Relaxed structures: Na3HF2

In Na3HF2, every H atom was replaced by Cl, Br or I. Each began in the structure of Na3HF2, and the atoms and the lattice relaxed within its symmetry.

Na3HF2 (P-3m1), relaxed in SOGGA11 (VASP):
{"group": "P-3m1", "cell": {"a": 3.524, "c": 8.676}, "sites": [["F", "2d", "1/3", "2/3", 0.8342], ["H", "1b", 0, 0, 0.5], ["Na", "1a", 0, 0, 0], ["Na", "2d", "1/3", "2/3", 0.3319]]}

Na3HF2 (P-3m1), relaxed in LDA (Quantum ESPRESSO):
{"group": "P-3m1", "cell": {"a": 3.233, "c": 7.918}, "sites": [["F", "2d", "1/3", "2/3", 0.8365], ["H", "1b", 0, 0, 0.5], ["Na", "1a", 0, 0, 0], ["Na", "2d", "1/3", "2/3", 0.3283]]}

Na3HF2 (P-3m1), relaxed in r2SCAN+rVV10 (VASP):
{"group": "P-3m1", "cell": {"a": 3.259, "c": 7.978}, "sites": [["F", "2d", "1/3", "2/3", 0.8372], ["H", "1b", 0, 0, 0.5], ["Na", "1a", 0, 0, 0], ["Na", "2d", "1/3", "2/3", 0.3271]]}

Na3HF2 (P-3m1), relaxed in B1WC (VASP):
{"group": "P-3m1", "cell": {"a": 3.3, "c": 8.092}, "sites": [["F", "2d", "1/3", "2/3", 0.8363], ["H", "1b", 0, 0, 0.5], ["Na", "1a", 0, 0, 0], ["Na", "2d", "1/3", "2/3", 0.3281]]}

Na3ClF2 (P-3m1), relaxed in r2SCAN (our DFT code):
{"group": "P-3m1", "cell": {"a": 3.507, "c": 8.542}, "sites": [["Cl", "1b", 0, 0, 0.5], ["F", "2d", "1/3", "2/3", 0.8541], ["Na", "1a", 0, 0, 0], ["Na", "2d", "1/3", "2/3", 0.2939]]}

Na3ClF2 (P-3m1), relaxed in SOGGA11 (VASP):
{"group": "P-3m1", "cell": {"a": 3.781, "c": 9.25}, "sites": [["Cl", "1b", 0, 0, 0.5], ["F", "2d", "1/3", "2/3", 0.8499], ["Na", "1a", 0, 0, 0], ["Na", "2d", "1/3", "2/3", 0.3026]]}

Na3ClF2 (P-3m1), relaxed in r2SCAN+rVV10 (VASP):
{"group": "P-3m1", "cell": {"a": 3.475, "c": 8.464}, "sites": [["Cl", "1b", 0, 0, 0.5], ["F", "2d", "1/3", "2/3", 0.8543], ["Na", "1a", 0, 0, 0], ["Na", "2d", "1/3", "2/3", 0.2934]]}

Na3ClF2 (P-3m1), relaxed in B1WC (VASP):
{"group": "P-3m1", "cell": {"a": 3.506, "c": 8.621}, "sites": [["Cl", "1b", 0, 0, 0.5], ["F", "2d", "1/3", "2/3", 0.8532], ["Na", "1a", 0, 0, 0], ["Na", "2d", "1/3", "2/3", 0.2952]]}

Na3ClF2 (P-3m1), relaxed in LDA (SIESTA):
{"group": "P-3m1", "cell": {"a": 3.436, "c": 8.414}, "sites": [["Cl", "1b", 0, 0, 0.5], ["F", "2d", "1/3", "2/3", 0.8546], ["Na", "1a", 0, 0, 0], ["Na", "2d", "1/3", "2/3", 0.2931]]}

Na3BrF2 (P-3m1), relaxed in HSE06 (our DFT code):
{"group": "P-3m1", "cell": {"a": 3.628, "c": 8.853}, "sites": [["Br", "1b", 0, 0, 0.5], ["F", "2d", "1/3", "2/3", 0.8599], ["Na", "1a", 0, 0, 0], ["Na", "2d", "1/3", "2/3", 0.2831]]}

Na3BrF2 (P-3m1), relaxed in PBEsol (VASP):
{"group": "P-3m1", "cell": {"a": 3.606, "c": 8.812}, "sites": [["Br", "1b", 0, 0, 0.5], ["F", "2d", "1/3", "2/3", 0.8598], ["Na", "1a", 0, 0, 0], ["Na", "2d", "1/3", "2/3", 0.2829]]}

Na3BrF2 (P-3m1), relaxed in r2SCAN (our DFT code):
{"group": "P-3m1", "cell": {"a": 3.613, "c": 8.703}, "sites": [["Br", "1b", 0, 0, 0.5], ["F", "2d", "1/3", "2/3", 0.8612], ["Na", "1a", 0, 0, 0], ["Na", "2d", "1/3", "2/3", 0.281]]}

Na3BrF2 (P-3m1), relaxed in SOGGA11 (VASP):
{"group": "P-3m1", "cell": {"a": 3.858, "c": 9.492}, "sites": [["Br", "1b", 0, 0, 0.5], ["F", "2d", "1/3", "2/3", 0.855], ["Na", "1a", 0, 0, 0], ["Na", "2d", "1/3", "2/3", 0.2931]]}

Na3BrF2 (P-3m1), relaxed in r2SCAN+rVV10 (VASP):
{"group": "P-3m1", "cell": {"a": 3.584, "c": 8.587}, "sites": [["Br", "1b", 0, 0, 0.5], ["F", "2d", "1/3", "2/3", 0.8619], ["Na", "1a", 0, 0, 0], ["Na", "2d", "1/3", "2/3", 0.2794]]}

Na3BrF2 (P-3m1), relaxed in B1WC (VASP):
{"group": "P-3m1", "cell": {"a": 3.601, "c": 8.816}, "sites": [["Br", "1b", 0, 0, 0.5], ["F", "2d", "1/3", "2/3", 0.8598], ["Na", "1a", 0, 0, 0], ["Na", "2d", "1/3", "2/3", 0.2828]]}

Na3BrF2 (P-3m1), relaxed in LDA (SIESTA):
{"group": "P-3m1", "cell": {"a": 3.538, "c": 8.56}, "sites": [["Br", "1b", 0, 0, 0.5], ["F", "2d", "1/3", "2/3", 0.8618], ["Na", "1a", 0, 0, 0], ["Na", "2d", "1/3", "2/3", 0.28]]}

Na3IF2 (P-3m1), relaxed in PBEsol (VASP):
{"group": "P-3m1", "cell": {"a": 3.78, "c": 8.992}, "sites": [["F", "2d", "1/3", "2/3", 0.8705], ["I", "1b", 0, 0, 0.5], ["Na", "1a", 0, 0, 0], ["Na", "2d", "1/3", "2/3", 0.2637]]}

Na3IF2 (P-3m1), relaxed in r2SCAN (our DFT code):
{"group": "P-3m1", "cell": {"a": 3.816, "c": 8.784}, "sites": [["F", "2d", "1/3", "2/3", 0.8738], ["I", "1b", 0, 0, 0.5], ["Na", "1a", 0, 0, 0], ["Na", "2d", "1/3", "2/3", 0.2594]]}

Na3IF2 (P-3m1), relaxed in SOGGA11 (VASP):
{"group": "P-3m1", "cell": {"a": 3.895, "c": 9.928}, "sites": [["F", "2d", "1/3", "2/3", 0.862], ["I", "1b", 0, 0, 0.5], ["Na", "1a", 0, 0, 0], ["Na", "2d", "1/3", "2/3", 0.2792]]}

Na3IF2 (P-3m1), relaxed in LDA (Quantum ESPRESSO):
{"group": "P-3m1", "cell": {"a": 3.725, "c": 8.586}, "sites": [["F", "2d", "1/3", "2/3", 0.8747], ["I", "1b", 0, 0, 0.5], ["Na", "1a", 0, 0, 0], ["Na", "2d", "1/3", "2/3", 0.2574]]}

Na3IF2 (P-3m1), relaxed in r2SCAN+rVV10 (VASP):
{"group": "P-3m1", "cell": {"a": 3.788, "c": 8.618}, "sites": [["F", "2d", "1/3", "2/3", 0.8753], ["I", "1b", 0, 0, 0.5], ["Na", "1a", 0, 0, 0], ["Na", "2d", "1/3", "2/3", 0.2569]]}

Na3IF2 (P-3m1), relaxed in B1WC (VASP):
{"group": "P-3m1", "cell": {"a": 3.776, "c": 9.024}, "sites": [["F", "2d", "1/3", "2/3", 0.8704], ["I", "1b", 0, 0, 0.5], ["Na", "1a", 0, 0, 0], ["Na", "2d", "1/3", "2/3", 0.2638]]}
